Crystal record: CdBe5S3Te3 (P3m1)

This crystal was derived from CdZn5S3Te3 (P3m1; itself made from ZnS by substitution) by replacing Zn by Be.

The geometry is from LDA (VASP, 450 eV cutoff) under symmetry constraints. Values from the machine-learned potential PET-OMAD-S follow a separate relaxation.

Computing times, on virtual CPUs of a shared server
Method | k-points | One run
LDA (VASP) | 10×10×2 | 2.3 min on 1 CPU
PET-OMAD-S | n/a | under 1 s on 1 CPU
One run is the wall time to compute the 12-atom cell from scratch, at fixed geometry with those k-points, plus any analysis of its bands, orbitals and charges, which differs between methods.

Spin-orbit coupling is left out of the properties listed below, though the crystal holds Te. The formation energy's elemental references include the S8 molecule.

The crystal is trigonal (P3m1). Its primitive cell in POSCAR format:
CdBe5S3Te3
1.0
3.7484 0 0
-1.8742 -3.2462 0
0 0 -18.9172
S Be Cd Te
3 5 1 3
Direct
0.3333 0.6667 0.0431
0.6667 0.3333 0.3582
0.6667 0.3333 0.9004
0.3333 0.6667 0.1519
0 0 0.3274
0.3333 0.6667 0.8704
0.6667 0.3333 0.4677
0.6667 0.3333 0.0105
0 0 0.6595
0 0 0.5167
0 0 0.2005
0.3333 0.6667 0.7437

Method | Band gap (eV) | Formation energy (eV/atom) | Volume per atom (Å³) | Bulk modulus (GPa)
LDA | 0.05 | −0.561 | 19.18 | n/a
PET-OMAD-S | n/a | −0.537 | 19.47 | 65

The LDA gap is so narrow that the bands may be crossed or inverted.

At 0 K, PET-OMAD-S finds no imaginary vibration in a supercell of 48 atoms.